Relaxed structures: ScAuGe

Films of ScAuGe with (10-10) faces were cut to different thicknesses. Each has the bulk's composition, and bare surfaces. The in-plane lattice was held at the bulk's, and all atoms relaxed.

ScAuGe (P63mc), relaxed in PBEsol (GPAW):
{"group": "P6_3mc", "cell": {"a": 4.315, "c": 6.792}, "sites": [["Au", "2b", "1/3", "2/3", 0.6991], ["Ge", "2b", "1/3", "2/3", 0.2978], ["Sc", "2a", 0, 0, 0.0023]]}

The (10-10) surface of ScAuGe (P63mc), 3.7 Å film, relaxed in PBEsol (GPAW):
6
Lattice="4.3151 0 0 0 6.7926 0 0 0 15.4871" pbc="T T F"
Au 0 5.527 6.539
Ge 0 1.36 6.559
Sc 2.158 3.308 7.458
Sc 2.158 6.704 8.029
Au 0 2.13 8.948
Ge 0 4.756 8.928

The (10-10) surface of ScAuGe (P63mc), 7.5 Å film, relaxed in PBEsol (GPAW):
12
Lattice="4.3151 0 0 0 6.7926 0 0 0 19.2177" pbc="T T F"
Ge 0 1.558 6.517
Au 0 5.621 6.569
Sc 2.158 3.246 7.554
Sc 2.158 0.119 7.695
Ge 0 4.567 8.905
Au 0 1.881 9.116
Au 2.158 5.278 10.101
Ge 2.158 1.171 10.313
Sc 0 3.516 11.523
Sc 0 6.642 11.664
Au 2.158 2.224 12.649
Ge 2.158 4.954 12.7

The (10-10) surface of ScAuGe (P63mc), 11.2 Å film, relaxed in PBEsol (GPAW):
18
Lattice="4.3151 0 0 0 6.7926 0 0 0 22.9484" pbc="T T F"
Ge 0 1.577 6.458
Au 0 5.658 6.607
Sc 2.158 3.305 7.51
Sc 2.158 0.16 7.739
Ge 0 4.585 8.941
Au 0 1.933 9.043
Au 2.158 5.327 10.136
Ge 2.158 1.339 10.303
Sc 0 6.699 11.392
Sc 0 3.302 11.557
Ge 2.158 4.735 12.645
Au 2.158 1.931 12.812
Au 0 5.33 13.905
Ge 0 1.189 14.007
Sc 2.158 3.556 15.21
Sc 2.158 6.701 15.439
Au 0 2.262 16.342
Ge 0 4.974 16.49

The (10-10) surface of ScAuGe (P63mc), 14.9 Å film, relaxed in PBEsol (GPAW):
24
Lattice="4.3151 0 0 0 6.7926 0 0 0 26.679" pbc="T T F"
Ge 0 1.585 6.437
Au 0 5.664 6.606
Sc 2.158 3.322 7.501
Sc 2.158 0.164 7.727
Ge 0 4.614 8.942
Au 0 1.952 9.022
Au 2.158 5.362 10.166
Ge 2.158 1.34 10.272
Sc 0 6.727 11.432
Sc 0 3.34 11.506
Ge 2.158 4.725 12.687
Au 2.158 1.983 12.754
Au 0 5.379 13.925
Ge 0 1.329 13.992
Sc 2.158 3.331 15.247
Sc 2.158 6.736 15.173
Ge 0 4.737 16.407
Au 0 1.965 16.513
Ge 2.158 1.218 17.737
Au 2.158 5.348 17.657
Sc 0 3.56 18.952
Sc 0 6.718 19.179
Au 2.158 2.267 20.073
Ge 2.158 4.981 20.242
